Relaxed structures: Ba2TiSnO6

In Ba2TiSnO6, every Ba atom was replaced by Ca, Sr or Pb. Each began in the structure of Ba2TiSnO6, and the atoms and the lattice relaxed within its symmetry.

Ca2TiSnO6 (P4/mmm), unstable to distortion according to a learned potential, relaxed in r2SCAN (VASP):
{"group": "P4/mmm", "cell": {"a": 3.95, "c": 7.869}, "sites": [["Ca", "2h", 0.5, 0.5, 0.2372], ["O", "2e", 0, 0.5, 0.5], ["O", "2f", 0, 0.5, 0], ["O", "2g", 0, 0, 0.2415], ["Sn", "1b", 0, 0, 0.5], ["Ti", "1a", 0, 0, 0]]}

Sr2TiSnO6 (P4/mmm), unstable to distortion according to a learned potential, relaxed in r2SCAN (VASP):
{"group": "P4/mmm", "cell": {"a": 3.999, "c": 7.965}, "sites": [["O", "2e", 0, 0.5, 0.5], ["O", "2f", 0, 0.5, 0], ["O", "2g", 0, 0, 0.2416], ["Sn", "1b", 0, 0, 0.5], ["Sr", "2h", 0.5, 0.5, 0.2407], ["Ti", "1a", 0, 0, 0]]}

Pb2TiSnO6 (P4/mmm), held on the lattice of Ba2TiSnO6, relaxed in r2SCAN (VASP):
{"group": "P4/mmm", "cell": {"a": 4.074, "c": 8.114}, "sites": [["O", "2e", 0, 0.5, 0.5], ["O", "2f", 0, 0.5, 0], ["O", "2g", 0, 0, 0.2405], ["Pb", "2h", 0.5, 0.5, 0.2395], ["Sn", "1b", 0, 0, 0.5], ["Ti", "1a", 0, 0, 0]]}
